Relaxed structures: La2STe2

In La2STe2, one Te atom in 12 (10-fold site) was replaced by Se, Sb or Bi. All runs used one cell of 30 atoms, in which the atoms and the lattice relaxed.

La2STe2 (Cmc21), relaxed in HSE06:
{"group": "Cmc2_1", "cell": {"a": 4.539, "b": 17.794, "c": 8.258}, "sites": [["La", "4a", 0, 0.0509, 0.9995], ["La", "4a", 0, 0.3231, 0.9203], ["S", "4a", 0, 0.0952, 0.3379], ["Te", "4a", 0, 0.3028, 0.5284], ["Te", "4a", 0, 0.4498, 0.1948]]}

La2STe2 (Cmc21), relaxed in PBEsol:
{"group": "Cmc2_1", "cell": {"a": 4.506, "b": 17.587, "c": 8.075}, "sites": [["La", "4a", 0, 0.0519, 0.9981], ["La", "4a", 0, 0.3226, 0.923], ["S", "4a", 0, 0.0961, 0.3399], ["Te", "4a", 0, 0.3037, 0.5242], ["Te", "4a", 0, 0.4521, 0.1956]]}

La2STe2 (Cmc21), relaxed in r2SCAN:
{"group": "Cmc2_1", "cell": {"a": 4.56, "b": 17.844, "c": 8.292}, "sites": [["La", "4a", 0, 0.051, 0.9997], ["La", "4a", 0, 0.3232, 0.92], ["S", "4a", 0, 0.0952, 0.3376], ["Te", "4a", 0, 0.3019, 0.529], ["Te", "4a", 0, 0.4497, 0.1946]]}

Se substituting for Te (10-fold site) in La2STe2 (Cmc21), 1 in 12, relaxed in HSE06:
30
Lattice="-4.5306 0.0118 8.1702 -6.794 -8.9091 -0.0118 6.7954 -8.9101 -0.0131" pbc="T T T"
La -2.291 -9.831 0.038
La 2.261 -9.84 -0.012
La 0.035 -0.905 0.059
La -2.248 -14.665 0.604
La -4.539 -5.726 0.604
La -0.006 -5.775 0.655
S 0.017 -16.119 1.292
S -2.29 -7.218 1.301
S 2.275 -7.217 1.303
Te 0.002 -9.807 2.473
Te 4.532 -9.81 2.495
Se -4.538 -9.689 2.543
Te -2.263 -14.294 3.832
Te -4.524 -5.391 3.85
Te -0.008 -5.39 3.868
La -6.75 -8.034 4.062
La -2.314 -8.037 4.054
La 2.269 -7.986 4.092
La -4.536 -11.956 4.515
La 0.008 -12.072 4.722
La -2.268 -3.156 4.768
S -6.796 -10.611 5.405
S -2.268 -10.615 5.368
S 2.27 -10.606 5.422
Te -9.046 -8.017 6.567
Te -4.541 -8.033 6.579
Te -0.001 -8.04 6.568
Te -4.54 -12.413 7.828
Te -6.778 -3.499 7.96
Te -2.27 -3.465 8.057

Se substituting for Te (10-fold site) in La2STe2 (Cmc21), 1 in 12, relaxed in PBEsol:
30
Lattice="-4.497 0.0109 7.9674 -6.7436 -8.8183 -0.0106 6.7451 -8.8194 -0.0119" pbc="T T T"
La 2.242 -9.761 0.002
La -2.281 -9.747 0.059
La 0.044 -0.911 0.078
La -2.23 -14.51 0.559
La -4.506 -5.651 0.556
La -0.007 -5.711 0.622
S 0.02 -15.933 1.24
S -2.279 -7.123 1.252
S 2.261 -7.129 1.252
Te 0.003 -9.659 2.412
Te 4.497 -9.665 2.433
Se -4.503 -9.549 2.448
Te -2.238 -14.168 3.776
Te -0.014 -5.359 3.823
Te -4.492 -5.348 3.791
La -6.699 -7.933 3.972
La -2.299 -7.936 3.968
La 2.253 -7.889 4.003
La -4.504 -11.849 4.342
La 0.007 -11.95 4.59
La -2.248 -3.13 4.635
S -2.264 -10.527 5.214
S -6.735 -10.521 5.255
S 2.257 -10.513 5.277
Te -8.974 -7.981 6.397
Te -4.51 -7.995 6.417
Te -0.002 -8.015 6.401
Te -4.511 -12.266 7.654
Te -6.722 -3.444 7.808
Te -2.254 -3.424 7.91

Se substituting for Te (10-fold site) in La2STe2 (Cmc21), 1 in 12, relaxed in r2SCAN:
30
Lattice="-4.5513 0.0116 8.2012 -6.8248 -8.935 -0.0114 6.8262 -8.936 -0.0131" pbc="T T T"
La -2.301 -9.86 0.037
La 2.271 -9.87 -0.015
La 0.036 -0.909 0.06
La -2.258 -14.711 0.609
La -4.56 -5.745 0.606
La -0.006 -5.794 0.663
S 0.018 -16.168 1.3
S -2.302 -7.24 1.308
S 2.285 -7.24 1.312
Te 0.001 -9.838 2.483
Te 4.554 -9.841 2.506
Se -4.559 -9.714 2.556
Te -2.271 -14.322 3.843
Te -4.545 -5.389 3.857
Te -0.01 -5.391 3.881
La -6.779 -8.055 4.076
La -2.327 -8.059 4.067
La 2.279 -8.01 4.107
La -4.556 -11.99 4.53
La 0.007 -12.104 4.743
La -2.278 -3.163 4.792
S -6.825 -10.64 5.426
S -2.28 -10.644 5.388
S 2.281 -10.637 5.446
Te -4.561 -8.052 6.605
Te -0.001 -8.064 6.594
Te -9.087 -8.042 6.593
Te -4.56 -12.466 7.851
Te -6.81 -3.526 7.986
Te -2.28 -3.486 8.091

Sb substituting for Te (10-fold site) in La2STe2 (Cmc21), 1 in 12, spin-polarized, relaxed in HSE06:
30
Lattice="-4.5555 -0.0227 8.2747 -6.8336 -8.8473 0.0243 6.8339 -8.8476 0.0248" pbc="T T T"
La 2.283 -9.753 0.032
La -2.268 -14.561 0.724
La -4.556 -5.724 0.676
La -0.01 -5.729 0.706
S 0.006 -16.009 1.419
S -2.29 -7.165 1.39
S 2.284 -7.16 1.366
Sb -4.556 -9.72 2.368
Te 0.02 -9.755 2.546
Te 4.537 -9.774 2.565
Te -2.288 -14.213 3.946
Te -4.546 -5.389 3.92
Te 0.001 -5.356 3.929
La -6.861 -7.983 4.175
La -2.25 -7.98 4.175
La 2.278 -7.953 4.163
La 0.005 -12.01 4.818
La -4.548 -11.938 4.803
La -2.289 -3.139 4.855
S -6.84 -10.559 5.506
S -2.259 -10.553 5.508
S 2.267 -10.555 5.505
Te -9.117 -7.981 6.668
Te -4.539 -7.973 6.677
Te -0.01 -7.958 6.687
Te -4.549 -12.373 8.026
Te -6.835 -3.535 8.025
Te -2.282 -3.466 8.176
La -6.813 -9.755 8.291
La -4.58 -0.911 8.27

Sb substituting for Te (10-fold site) in La2STe2 (Cmc21), 1 in 12, spin-polarized, relaxed in PBEsol:
30
Lattice="-4.5293 -0.0351 8.0842 -6.795 -8.7321 0.0369 6.7939 -8.7312 0.0375" pbc="T T T"
La 2.27 -9.648 0.049
La -0.044 -0.883 0.007
La -4.532 -5.661 0.65
La -2.257 -14.353 0.712
La -0.007 -5.641 0.679
S -2.265 -7.05 1.349
S 2.273 -7.05 1.328
S -0.009 -15.78 1.397
Sb -4.531 -9.557 2.322
Te 0.023 -9.592 2.488
Te 4.507 -9.623 2.519
Te -2.274 -14.067 3.921
Te -4.511 -5.336 3.872
Te -0.011 -5.303 3.885
La -6.813 -7.873 4.099
La -2.242 -7.867 4.092
La 2.26 -7.838 4.089
La -0.002 -11.873 4.691
La -4.518 -11.802 4.656
La -2.275 -3.094 4.765
S -6.786 -10.446 5.379
S -2.247 -10.44 5.37
S 2.237 -10.439 5.38
Te -9.066 -7.956 6.517
Te -4.507 -7.918 6.522
Te -0.017 -7.898 6.536
Te -4.517 -12.217 7.873
Te -6.802 -3.496 7.863
La -6.757 -9.648 8.122
Te -2.27 -3.38 8.094

Sb substituting for Te (10-fold site) in La2STe2 (Cmc21), 1 in 12, spin-polarized, relaxed in r2SCAN:
30
Lattice="-4.5753 -0.0201 8.3058 -6.8634 -8.8785 0.0215 6.8635 -8.8786 0.022" pbc="T T T"
La 2.292 -9.787 0.027
La -2.277 -14.617 0.722
La -0.011 -5.753 0.707
La -4.576 -5.743 0.68
S 0.009 -16.068 1.42
S -2.303 -7.194 1.394
S 2.294 -7.187 1.37
Sb -4.576 -9.75 2.385
Te 0.019 -9.791 2.553
Te 4.558 -9.807 2.573
Te -2.298 -14.245 3.949
Te -4.567 -5.389 3.93
Te 0.001 -5.359 3.937
La -6.889 -8.007 4.188
La -2.262 -8.006 4.188
La 2.289 -7.98 4.175
La -4.57 -11.975 4.816
La 0.005 -12.046 4.838
La -2.297 -3.148 4.871
S -6.871 -10.591 5.524
S -2.27 -10.585 5.527
S 2.279 -10.59 5.526
Te -9.157 -8 6.693
Te -4.561 -7.999 6.703
Te -0.008 -7.985 6.712
Te -4.57 -12.43 8.044
Te -6.864 -3.559 8.053
Te -2.292 -3.495 8.195
La -6.847 -9.791 8.32
La -4.595 -0.915 8.302

Bi substituting for Te (10-fold site) in La2STe2 (Cmc21), 1 in 12, spin-polarized, relaxed in HSE06:
30
Lattice="-4.5583 -0.0235 8.3124 -6.8377 -8.8337 0.0247 6.8383 -8.8342 0.0252" pbc="T T T"
La 2.286 -9.73 0.036
La -2.271 -14.538 0.738
La -4.557 -5.724 0.69
La -0.01 -5.716 0.712
S 0.006 -15.993 1.429
S -2.29 -7.16 1.403
S 2.284 -7.146 1.377
Bi -4.558 -9.738 2.376
Te 4.539 -9.76 2.573
Te 0.02 -9.739 2.56
Te -4.551 -5.38 3.933
Te 0.005 -5.345 3.939
Te -2.291 -14.191 3.961
La -6.878 -7.961 4.201
La -2.238 -7.958 4.205
La 2.279 -7.944 4.175
La 0.002 -11.989 4.839
La -4.547 -11.94 4.881
La -2.29 -3.133 4.871
S -6.843 -10.539 5.528
S -2.257 -10.531 5.546
S 2.265 -10.537 5.522
Te -9.126 -7.966 6.698
Te -4.537 -7.949 6.708
Te -0.01 -7.931 6.719
Te -4.547 -12.354 8.087
Te -6.844 -3.532 8.051
Te -2.283 -3.475 8.171
La -6.801 -9.739 8.306
La -4.601 -0.913 8.282

Bi substituting for Te (10-fold site) in La2STe2 (Cmc21), 1 in 12, spin-polarized, relaxed in PBEsol:
30
Lattice="-4.5314 -0.0333 8.1314 -6.7982 -8.714 0.0345 6.7974 -8.7134 0.0352" pbc="T T T"
La 2.274 -9.618 0.049
La -2.259 -14.325 0.725
La -4.532 -5.66 0.665
La -0.008 -5.627 0.685
S 2.272 -7.033 1.34
S -0.009 -15.76 1.408
S -2.265 -7.046 1.365
Bi -4.533 -9.561 2.331
Te 0.022 -9.573 2.499
Te 4.509 -9.605 2.524
Te -2.279 -14.032 3.933
Te -4.516 -5.324 3.885
Te -0.003 -5.285 3.893
La -6.834 -7.844 4.13
La -2.226 -7.836 4.126
La 2.261 -7.824 4.104
La -0.004 -11.845 4.714
La -4.516 -11.792 4.751
La -2.278 -3.088 4.781
S -6.792 -10.418 5.404
S -2.241 -10.408 5.413
S 2.235 -10.413 5.399
Te -9.076 -7.931 6.553
Te -4.505 -7.887 6.556
Te -0.015 -7.861 6.573
Te -4.513 -12.191 7.944
Te -6.812 -3.491 7.894
La -6.745 -9.626 8.142
Te -2.27 -3.392 8.078
La -4.593 -0.921 8.112

Bi substituting for Te (10-fold site) in La2STe2 (Cmc21), 1 in 12, spin-polarized, relaxed in r2SCAN:
30
Lattice="-4.5784 -0.0201 8.3439 -6.8676 -8.8629 0.0212 6.8683 -8.8634 0.0216" pbc="T T T"
La 2.296 -9.764 0.029
La -2.279 -14.591 0.736
La -4.577 -5.741 0.692
La -0.011 -5.74 0.714
S 0.01 -16.049 1.429
S -2.304 -7.188 1.407
S 2.294 -7.172 1.38
Bi -4.578 -9.761 2.39
Te 0.02 -9.773 2.567
Te 4.559 -9.792 2.581
Te -4.571 -5.378 3.941
Te 0.005 -5.347 3.947
Te -2.301 -14.219 3.963
La -6.907 -7.982 4.213
La -2.249 -7.981 4.217
La 2.29 -7.968 4.186
La -4.568 -11.974 4.891
La 0.002 -12.023 4.858
La -2.299 -3.141 4.889
S -6.873 -10.569 5.545
S 2.277 -10.569 5.542
S -2.269 -10.562 5.563
Te -9.167 -7.983 6.723
Te -4.559 -7.972 6.734
Te -0.008 -7.956 6.744
Te -4.569 -12.407 8.104
Te -6.873 -3.555 8.08
Te -2.293 -3.502 8.194
La -6.834 -9.772 8.334
La -4.618 -0.916 8.314
